Relaxed structures: Y2AsO2

In Y2AsO2, every Y atom was replaced by Sc, La or Gd. Each began in the structure of Y2AsO2, and the atoms and the lattice relaxed within its symmetry.

Y2AsO2 (I4/mmm), relaxed in PBEsol (our DFT code):
{"group": "I4/mmm", "cell": {"a": 3.741, "c": 12.651}, "sites": [["As", "2a", 0, 0, 0], ["O", "4d", 0, 0.5, 0.25], ["Y", "4e", 0, 0, 0.34]]}

Y2AsO2 (I4/mmm), relaxed in LDA (Quantum ESPRESSO):
{"group": "I4/mmm", "cell": {"a": 3.707, "c": 12.52}, "sites": [["As", "2a", 0, 0, 0], ["O", "4d", 0, 0.5, 0.25], ["Y", "4e", 0, 0, 0.3407]]}

Y2AsO2 (I4/mmm), relaxed in WC (SIESTA):
{"group": "I4/mmm", "cell": {"a": 3.749, "c": 12.678}, "sites": [["As", "2a", 0, 0, 0], ["O", "4d", 0, 0.5, 0.25], ["Y", "4e", 0, 0, 0.3403]]}

Sc2AsO2 (I4/mmm), relaxed in r2SCAN (our DFT code):
{"group": "I4/mmm", "cell": {"a": 3.552, "c": 12.031}, "sites": [["As", "2a", 0, 0, 0], ["O", "4d", 0, 0.5, 0.25], ["Sc", "4e", 0, 0, 0.3358]]}

Sc2AsO2 (I4/mmm), relaxed in SCAN+rVV10 (VASP):
{"group": "I4/mmm", "cell": {"a": 3.553, "c": 11.986}, "sites": [["As", "2a", 0, 0, 0], ["O", "4d", 0, 0.5, 0.25], ["Sc", "4e", 0, 0, 0.3365]]}

Sc2AsO2 (I4/mmm), relaxed in HSE06 (our DFT code):
{"group": "I4/mmm", "cell": {"a": 3.55, "c": 12.05}, "sites": [["As", "2a", 0, 0, 0], ["O", "4d", 0, 0.5, 0.25], ["Sc", "4e", 0, 0, 0.3349]]}

La2AsO2 (I4/mmm), relaxed in LDA (Quantum ESPRESSO):
{"group": "I4/mmm", "cell": {"a": 3.911, "c": 13.241}, "sites": [["As", "2a", 0, 0, 0], ["La", "4e", 0, 0, 0.3445], ["O", "4d", 0, 0.5, 0.25]]}

La2AsO2 (I4/mmm), relaxed in SCAN+rVV10 (VASP):
{"group": "I4/mmm", "cell": {"a": 3.966, "c": 13.449}, "sites": [["As", "2a", 0, 0, 0], ["La", "4e", 0, 0, 0.3433], ["O", "4d", 0, 0.5, 0.25]]}

La2AsO2 (I4/mmm), relaxed in HSE06 (our DFT code):
{"group": "I4/mmm", "cell": {"a": 3.978, "c": 13.57}, "sites": [["As", "2a", 0, 0, 0], ["La", "4e", 0, 0, 0.3419], ["O", "4d", 0, 0.5, 0.25]]}

La2AsO2 (I4/mmm), relaxed in WC (SIESTA):
{"group": "I4/mmm", "cell": {"a": 3.956, "c": 13.419}, "sites": [["As", "2a", 0, 0, 0], ["La", "4e", 0, 0, 0.3441], ["O", "4d", 0, 0.5, 0.25]]}

Gd2AsO2 (I4/mmm), spin-polarized, relaxed in r2SCAN (our DFT code):
{"group": "I4/mmm", "cell": {"a": 3.812, "c": 12.927}, "sites": [["As", "2a", 0, 0, 0], ["Gd", "4e", 0, 0, 0.3415], ["O", "4d", 0, 0.5, 0.25]]}

Gd2AsO2 (I4/mmm), spin-polarized, relaxed in SCAN+rVV10 (VASP):
{"group": "I4/mmm", "cell": {"a": 3.785, "c": 12.821}, "sites": [["As", "2a", 0, 0, 0], ["Gd", "4e", 0, 0, 0.3424], ["O", "4d", 0, 0.5, 0.25]]}

Gd2AsO2 (I4/mmm), spin-polarized, relaxed in HSE06 (our DFT code):
{"group": "I4/mmm", "cell": {"a": 3.818, "c": 12.986}, "sites": [["As", "2a", 0, 0, 0], ["Gd", "4e", 0, 0, 0.3404], ["O", "4d", 0, 0.5, 0.25]]}

La2AsO2 (I4/mmm), held on the lattice of Y2AsO2, relaxed in PBEsol (our DFT code):
{"group": "I4/mmm", "cell": {"a": 3.741, "c": 12.651}, "sites": [["As", "2a", 0, 0, 0], ["La", "4e", 0, 0, 0.3519], ["O", "4d", 0, 0.5, 0.25]]}

La2AsO2 (I4/mmm), held on the lattice of Y2AsO2, relaxed in r2SCAN (our DFT code):
{"group": "I4/mmm", "cell": {"a": 3.773, "c": 12.771}, "sites": [["As", "2a", 0, 0, 0], ["La", "4e", 0, 0, 0.3512], ["O", "4d", 0, 0.5, 0.25]]}

La2AsO2 (I4/mmm), held on the lattice of Y2AsO2, relaxed in SCAN+rVV10 (VASP):
{"group": "I4/mmm", "cell": {"a": 3.763, "c": 12.702}, "sites": [["As", "2a", 0, 0, 0], ["La", "4e", 0, 0, 0.3513], ["O", "4d", 0, 0.5, 0.25]]}

La2AsO2 (I4/mmm), held on the lattice of Y2AsO2, relaxed in HSE06 (our DFT code):
{"group": "I4/mmm", "cell": {"a": 3.769, "c": 12.795}, "sites": [["As", "2a", 0, 0, 0], ["La", "4e", 0, 0, 0.35], ["O", "4d", 0, 0.5, 0.25]]}
